Crystal record: Ta4Ru3Co (I4/mmm)

The starting structure is a calculated one from the Alexandria database (agm006076834).

The geometry is from r2SCAN (VASP, 450 eV cutoff) under symmetry constraints. Single-point runs followed with OFR2 (VASP). Values from PBEsol (VASP) and the machine-learned potential SevenNet-0 follow a separate relaxation.

Computing times, on virtual CPUs of a shared AMD EPYC server
Method | k-points | One run
r2SCAN (VASP) | 10×10×10 | not given
r2SCAN (GPAW) | 10×10×10 | 40 min on 8 CPUs
PBEsol (VASP) | 10×10×10 | not given
OFR2 (VASP) | 10×10×10 | not given
SevenNet-0 | n/a | under 1 s on 1 CPU
PBEsol+DMFT (w2dynamics) | 8×8×8 | not given
One run is the wall time to compute the 8-atom cell from scratch, at fixed geometry with those k-points, plus any analysis of its bands, orbitals and charges, which differs between methods. DMFT's k-points and times are for primitive cells, which can have fewer atoms, and one run covers its bands and all the iterations of its loop.

A machine-learned potential finds that this structure, once disturbed, distorts and gains at least 28 meV per atom. r2SCAN tends to overstate a metal's moments. OFR2 is an orbital-free form of r2SCAN, made for metals, which takes the density's Laplacian in place of the kinetic energy density. The density of states is a broadened average over interpolated bands, and can be 20% or more from the value at the Fermi level itself. The spins were started parallel, and another order may lie lower.

Formation energy (eV/atom): r2SCAN gives −0.294, PBEsol gives −0.232, SevenNet-0 gives −0.284
Spin moment per atom (μB): r2SCAN gives 0.16, PBEsol gives 0.14, OFR2 gives 0.18
Volume per atom (Å³): r2SCAN gives 15.51, PBEsol gives 15.13, SevenNet-0 gives 15.93
Bulk modulus (GPa): SevenNet-0 gives 175
Density of states at E_F (states/eV per atom): r2SCAN gives 0.72, PBEsol gives 0.97, OFR2 gives 0.86

It has no band gap in r2SCAN, and the states at the Fermi level are mainly Ta d and Ru d. Dynamical mean-field theory (PBEsol+DMFT in w2dynamics; U = 7.3 eV and J = 0.88 eV on Co d; U = 4.7 eV and J = 0.62 eV on Ru d) describes the paramagnet at 600 K. Such results depend on U and J. The paramagnet is a metal whose quasiparticles are damped, so its mass enhancement is rough. It has a mass enhancement of 1.5 and unscreened d moments of up to 0.9 μB.

At 0 K, SevenNet-0 finds it unstable, with imaginary vibration at the zone centre (down to 74i cm⁻¹).

data_Ta4Ru3Co
_symmetry_space_group_name_H-M 'I4/mmm'
_symmetry_Int_Tables_number 139
_cell_length_a 4.333
_cell_length_b 4.333
_cell_length_c 13.216
_cell_angle_alpha 90
_cell_angle_beta 90
_cell_angle_gamma 90
loop_
_atom_site_label
_atom_site_fract_x
_atom_site_fract_y
_atom_site_fract_z
Co1 0 0 0
Ru1 0 0 0.5
Ru2 0 0 0.2475
Ta1 0 0.5 0.1232